Relaxed structures: V5In

In V5In, a fraction x of the In atoms was replaced by Ga. Every composition used one cell of 12 atoms with 2 of these sites, and the atoms and the lattice relaxed.

V5In (Cmmm), relaxed in SG4 (VASP):
{"group": "Cmmm", "cell": {"a": 4.424, "b": 12.444, "c": 3.103}, "sites": [["In", "2c", 0, 0.5, 0.5], ["V", "2a", 0, 0, 0], ["V", "4i", 0, 0.3143, 0], ["V", "4j", 0, 0.1635, 0.5]]}

V5In (Cmmm), relaxed in r2SCAN+D3(BJ) (our DFT code):
{"group": "Cmmm", "cell": {"a": 4.429, "b": 12.407, "c": 3.101}, "sites": [["In", "2c", 0, 0.5, 0.5], ["V", "2a", 0, 0, 0], ["V", "4i", 0, 0.314, 0], ["V", "4j", 0, 0.1634, 0.5]]}

V10InGa (C2/m), relaxed in PBEsol (our DFT code):
{"group": "C2/m", "cell": {"a": 8.671, "b": 6.155, "c": 6.508, "beta": 109.44}, "sites": [["Ga", "2a", 0, 0, 0], ["In", "2b", 0, 0.5, 0], ["V", "4e", 0.25, 0.25, 0], ["V", "4i", 0.1671, 0, 0.6746], ["V", "4i", 0.17, 0.5, 0.6738], ["V", "8j", 0.091, 0.2432, 0.364]]}

V10InGa (C2/m), relaxed in SG4 (VASP):
{"group": "C2/m", "cell": {"a": 8.675, "b": 6.168, "c": 6.529, "beta": 109.39}, "sites": [["Ga", "2a", 0, 0, 0], ["In", "2b", 0, 0.5, 0], ["V", "4e", 0.25, 0.25, 0], ["V", "4i", 0.1672, 0, 0.6746], ["V", "4i", 0.1699, 0.5, 0.6737], ["V", "8j", 0.0908, 0.2433, 0.3632]]}

V10InGa (C2/m), relaxed in r2SCAN+D3(BJ) (our DFT code):
{"group": "C2/m", "cell": {"a": 8.682, "b": 6.159, "c": 6.512, "beta": 109.46}, "sites": [["Ga", "2a", 0, 0, 0], ["In", "2b", 0, 0.5, 0], ["V", "4e", 0.25, 0.25, 0], ["V", "4i", 0.1673, 0, 0.675], ["V", "4i", 0.17, 0.5, 0.6741], ["V", "8j", 0.0909, 0.2434, 0.3638]]}

V10InGa (C2/m), relaxed in HSE06 (our DFT code):
{"group": "C2/m", "cell": {"a": 8.779, "b": 6.153, "c": 6.516, "beta": 109.68}, "sites": [["Ga", "2a", 0, 0, 0], ["In", "2b", 0, 0.5, 0], ["V", "4e", 0.25, 0.25, 0], ["V", "4i", 0.1672, 0, 0.6736], ["V", "4i", 0.1696, 0.5, 0.6731], ["V", "8j", 0.0921, 0.2443, 0.3691]]}

V5Ga (P2/m), relaxed in r2SCAN (our DFT code):
{"group": "P2/m", "cell": {"a": 4.256, "b": 3.084, "c": 6.486, "beta": 109.14}, "sites": [["Ga", "1e", 0.5, 0.5, 0], ["V", "1a", 0, 0, 0], ["V", "2m", 0.3227, 0, 0.6453], ["V", "2n", 0.1619, 0.5, 0.3237]]}

V5Ga (P2/m), relaxed in PBEsol (our DFT code):
{"group": "P2/m", "cell": {"a": 4.205, "b": 3.07, "c": 6.444, "beta": 109.03}, "sites": [["Ga", "1e", 0.5, 0.5, 0], ["V", "1a", 0, 0, 0], ["V", "2m", 0.3231, 0, 0.6463], ["V", "2n", 0.1618, 0.5, 0.3236]]}

V5Ga (P2/m), relaxed in r2SCAN+D3(BJ) (our DFT code):
{"group": "P2/m", "cell": {"a": 4.223, "b": 3.066, "c": 6.442, "beta": 109.12}, "sites": [["Ga", "1e", 0.5, 0.5, 0], ["V", "1a", 0, 0, 0], ["V", "2m", 0.323, 0, 0.6459], ["V", "2n", 0.1617, 0.5, 0.3233]]}

V5Ga (P2/m), relaxed in HSE06 (our DFT code):
{"group": "P2/m", "cell": {"a": 4.301, "b": 3.047, "c": 6.453, "beta": 109.46}, "sites": [["Ga", "1e", 0.5, 0.5, 0], ["V", "1a", 0, 0, 0], ["V", "2m", 0.3189, 0, 0.6386], ["V", "2n", 0.163, 0.5, 0.3253]]}
